Relaxed structures: Pb

Hydrostatic pressure was applied to Pb. The atoms and the lattice relaxed at each pressure.

Pb (Fm-3m), at 1 GPa, relaxed in PBEsol (VASP):
{"group": "Fm-3m", "cell": {"a": 4.902}, "sites": [["Pb", "4a", 0, 0, 0]]}

Pb (Fm-3m), at 2 GPa, relaxed in PBEsol (VASP):
{"group": "Fm-3m", "cell": {"a": 4.873}, "sites": [["Pb", "4a", 0, 0, 0]]}

Pb (Fm-3m), at 3 GPa, relaxed in PBEsol (VASP):
{"group": "Fm-3m", "cell": {"a": 4.846}, "sites": [["Pb", "4a", 0, 0, 0]]}

Pb (Fm-3m), at 3 GPa, relaxed in r2SCAN (VASP):
{"group": "Fm-3m", "cell": {"a": 4.887}, "sites": [["Pb", "4a", 0, 0, 0]]}
